Relaxed structures: Sr2Pd2In

Biaxial strain was applied to Sr2Pd2In in the (100) plane. Positive strain is tensile. The atoms and the rest of the lattice relaxed, so that the only stress is the imposed one.

Sr2Pd2In (C2/c), +1.5% biaxial strain in the (100) plane, relaxed in r2SCAN (VASP):
{"group": "C2/c", "cell": {"a": 10.336, "b": 6.146, "c": 8.492, "beta": 104.01}, "sites": [["In", "4e", 0, 0.1307, 0.75], ["Pd", "8f", 0.1334, 0.1357, 0.5032], ["Sr", "8f", 0.1481, 0.3592, 0.1476]]}

Sr2Pd2In (C2/c), +1.5% biaxial strain in the (100) plane, relaxed in PBEsol (VASP):
{"group": "C2/c", "cell": {"a": 10.188, "b": 6.077, "c": 8.418, "beta": 103.98}, "sites": [["In", "4e", 0, 0.131, 0.75], ["Pd", "8f", 0.1338, 0.1356, 0.5035], ["Sr", "8f", 0.148, 0.3599, 0.1475]]}

Sr2Pd2In (C2/c), +3% biaxial strain in the (100) plane, relaxed in r2SCAN (VASP):
{"group": "C2/c", "cell": {"a": 10.211, "b": 6.237, "c": 8.617, "beta": 104.38}, "sites": [["In", "4e", 0, 0.1275, 0.75], ["Pd", "8f", 0.133, 0.1345, 0.5036], ["Sr", "8f", 0.1479, 0.3594, 0.1477]]}

Sr2Pd2In (C2/c), +3% biaxial strain in the (100) plane, relaxed in PBEsol (VASP):
{"group": "C2/c", "cell": {"a": 10.063, "b": 6.167, "c": 8.543, "beta": 104.32}, "sites": [["In", "4e", 0, 0.1276, 0.75], ["Pd", "8f", 0.1333, 0.1345, 0.5041], ["Sr", "8f", 0.1477, 0.3603, 0.1476]]}

Sr2Pd2In (C2/c), +4.5% biaxial strain in the (100) plane, relaxed in r2SCAN (VASP):
{"group": "C2/c", "cell": {"a": 10.097, "b": 6.328, "c": 8.742, "beta": 104.74}, "sites": [["In", "4e", 0, 0.1238, 0.75], ["Pd", "8f", 0.1327, 0.1334, 0.5042], ["Sr", "8f", 0.1475, 0.3595, 0.1478]]}

Sr2Pd2In (C2/c), +4.5% biaxial strain in the (100) plane, relaxed in PBEsol (VASP):
{"group": "C2/c", "cell": {"a": 9.949, "b": 6.256, "c": 8.667, "beta": 104.65}, "sites": [["In", "4e", 0, 0.1236, 0.75], ["Pd", "8f", 0.1331, 0.1334, 0.5048], ["Sr", "8f", 0.1473, 0.3605, 0.1476]]}

Sr2Pd2In (C2/c), +4.5% biaxial strain in the (100) plane, other dimensions held, relaxed in r2SCAN (VASP):
{"group": "C2/c", "cell": {"a": 10.501, "b": 6.328, "c": 8.743, "beta": 104.24}, "sites": [["In", "4e", 0, 0.1198, 0.75], ["Pd", "8f", 0.1324, 0.1355, 0.5042], ["Sr", "8f", 0.149, 0.3601, 0.1481]]}

Sr2Pd2In (C2/c), +4.5% biaxial strain in the (100) plane, other dimensions held, relaxed in PBEsol (VASP):
{"group": "C2/c", "cell": {"a": 10.351, "b": 6.256, "c": 8.667, "beta": 104.22}, "sites": [["In", "4e", 0, 0.119, 0.75], ["Pd", "8f", 0.1329, 0.1359, 0.5049], ["Sr", "8f", 0.1488, 0.3611, 0.1477]]}
